Sn2SbTeSe3 (C2)

This crystal was derived from Sn2SbSe4 (Fdd2) by replacing 25% of the Se by Te in an ordered pattern.

How was it computed?
Structure relaxed by r2SCAN in the program VASP. Relaxed separately: PBEsol (VASP) and the machine-learned potential SevenNet-0.

Computing times, on virtual CPUs of a shared Intel Xeon server
Method | k-points | One run
r2SCAN (VASP) | 5×5×5 | not given
r2SCAN (GPAW) | 5×5×5 | 23 min on 8 CPUs
PBEsol (VASP) | 5×5×5 | not given
SevenNet-0 | n/a | under 1 s on 1 CPU
One run is the wall time to compute the 14-atom cell from scratch, at fixed geometry with those k-points, plus any analysis of its bands, orbitals and charges, which differs between methods.

The density of states is a broadened average over interpolated bands, and can be 20% or more from the value at the Fermi level itself.

Where are the atoms?
{"space_group": "C2 (No. 5)", "abc_angstrom": [14.085, 8.327, 9.935], "angles": [90, 133.81, 90], "sites": [["Se", "4c", 0.0505, 0.2377, 0.336], ["Se", "4c", 0.1977, 0.9806, 0.1512], ["Te", "4c", 0.0315, 0.7406, 0.3358], ["Se", "4c", 0.2197, 0.5116, 0.1833], ["Sn", "4c", 0.2424, 0.4865, 0.5144], ["Sn", "4c", 0.2797, 0.7626, 0.0107], ["Sb", "2a", 0, 0.7662, 0], ["Sb", "2b", 0, 0.0365, 0.5]]}

What does the calculation predict?
Formation energy (eV/atom): r2SCAN gives −0.266, PBEsol gives −0.265, SevenNet-0 gives −0.312
Volume per atom (Å³): r2SCAN gives 30.03, PBEsol gives 29.05, SevenNet-0 gives 31.15
Bulk modulus (GPa): SevenNet-0 gives 25
Density of states within 0.4 eV of E_F (states/eV per atom): r2SCAN gives 0.32, PBEsol gives 0.33

It has no band gap in r2SCAN, and the states at the Fermi level are mainly Se p, Sn s and Te p.

What is known of its stability?
At 0 K, SevenNet-0 finds no imaginary vibration in a supercell of 56 atoms. Its r2SCAN energy of mixing from Sn2SbSe4 and Sn2SbTe4 in the Fdd2 structure is +3 meV/atom.